Crystal record: NaPdGa8 (C2/m)

This crystal was modelled from NaLiGa8 (C2/m; itself made from NaGa4 by substitution) by replacing Li by Pd.

PBEsol: plane-wave DFT (GPAW), gave the structure

Computing times, on virtual CPUs of a shared Intel Xeon (Granite Rapids) server
Method | k-points | One run
PBEsol (GPAW) | 8×8×4 | 3.5 min on 6 CPUs
One run is the wall time to compute the 10-atom cell from scratch, at fixed geometry with those k-points, plus any analysis of its bands, orbitals and charges, which differs between methods.

An atom moved by 1.1 Å as the cell relaxed, so its bonds may not be those that it was built with. The cell's proportions changed by 57% as it relaxed. A machine-learned potential finds that this structure, once disturbed, distorts and gains at least 8 meV per atom. The density of states is a broadened average over interpolated bands, and can be 20% or more from the value at the Fermi level itself. In a related crystal, the density of states at E_F still moved on a denser k-mesh.

The crystal is monoclinic, C2/m (No. 12), with a = 12.699 Å, b = 4.243 Å, c = 7.086 Å, β = 92.8°. Its sites are Pd 2a (0, 0, 0); Na 2c (0, 0, 1/2); Ga 4i (0.2721, 0, 0.609), 4i (0.5584, 0, 0.179), 4i (0.3578, 0, 0.261), 4i (0.8091, 0, 0.004).

Property | PBEsol
Formation energy (eV/atom) | −0.156
Volume per atom (Å³) | 19.07
Density of states at E_F (states/eV per atom) | 0.30

It has no band gap in PBEsol. The machine-learned potential PET-MAD-S 1.6 has no result, as it relaxes the crystal to another structure.